Tetragonal Sr3CrO4F from first principles

The starting structure is that of Sr3AlO4F (I4/mcm), with Al replaced by Cr.

VASP relaxed the atoms and the lattice in PBE+U, with PBE PAW potentials (O, F, Cr_pv, Sr_sv), a 520 eV cutoff, Gaussian smearing of 0.05 eV, U = 3.7 eV on Cr d and 5×5×5 k-points along the computed cell's own vectors. r2SCAN was run once at that geometry, with no U, from the same starting spins. Its potential for Cr has the 3p shell in the core. The spins are collinear and spin–orbit coupling is left out, so no moment has an orbital part. An atom's moment is the part within a sphere round it, so the atoms' moments needn't add up to the cell's. In a test, such moments on V to Ni lay typically 0.2 to 0.4 μB from measured ordered moments. In a test, a search of spin orders like the one below ended with antiparallel spins for three in four known antiferromagnets, and with parallel ones for seven in eight ferromagnets.

Computing times, on virtual CPUs of a shared Intel Xeon server
Method | k-points | Work | Runs | Total CPU time
PBE+U (VASP) | 5×5×5 | 1 cell of 18 atoms, relaxed | 5 | 3.1 h
r2SCAN (VASP) | 5×5×5 | 1 cell of 18 atoms, fixed geometry | 1 | 1.8 h
A total includes any relaxation, mostly from another method's geometry, and further runs for band edges, spin states, other properties or references, whose cells and meshes can differ.

The PBE+U formation energy is against the pure elements, each relaxed by the same method but with no U on Cr. It includes the fitted corrections of Wang et al. (2021) that the Materials Project uses: −0.687 eV for each O, −0.462 eV for each F and −1.999 eV for each Cr. In a test on known compounds, such values lay typically 0.05 eV per atom from measured enthalpies, and over 0.18 in one case of ten. It doesn't show whether the crystal is stable against other compounds.

The crystal is tetragonal (I4/mcm). Its 18-atom cell in POSCAR format:
Sr3CrO4F
1.0
-3.4033 3.4033 5.9293
3.4033 -3.4033 5.9293
3.4033 3.4033 -5.9293
O F Cr Sr
8 2 2 6
Direct
0.4955 0.9955 0.2121
0.2166 0.7166 0.2121
0.5045 0.0045 0.7879
0.0045 0.2166 0.5
0.7166 0.5045 0.5
0.9955 0.7834 0.5
0.2834 0.4955 0.5
0.7834 0.2834 0.7879
0.5 0.5 0
0 0 0
0.75 0.25 0.5
0.25 0.75 0.5
0.8331 0.3331 0.1661
0.3331 0.1669 0.5
0.6669 0.8331 0.5
0.1669 0.6669 0.8339
0.25 0.25 0
0.75 0.75 0

Spin moments in μB, in the same order of atoms:
PBE+U: −0.01 0.01 0.01 −0.01 −0.01 0.01 0.01 −0.01 0.00 0.00 2.83 −2.83 0.00 0.00 0.00 0.00 0.00 0.00
r2SCAN: 0.01 −0.01 −0.01 0.01 0.01 −0.01 −0.01 0.01 0.00 0.00 2.72 −2.72 0.00 0.00 0.00 0.00 0.00 0.00

Property | Method and value
Net spin moment of the 18-atom cell | PBE+U gives 0.00 μB, r2SCAN gives 0.00 μB
Formation energy | PBE+U gives −2.993 eV/atom
Volume | PBE+U gives 15.26 Å³ per atom

In PBE+U the state given has antiparallel spins that cancel, and a gap at the computed k-points. Its spins started with sizes of 4 μB on Cr. The crystal was first relaxed from a start with parallel spins, and one other pattern of signs was then tried at that geometry. That lay 9 meV per atom of Cr below the first state, so it was relaxed in its turn and is the one given. The first had parallel spins, with a net moment of 6.00 μB for this cell. So small a difference leaves the true order open. The relaxation kept the symmetry of the atoms and their starting spins. Any distortions of under 0.02 Å were then averaged out.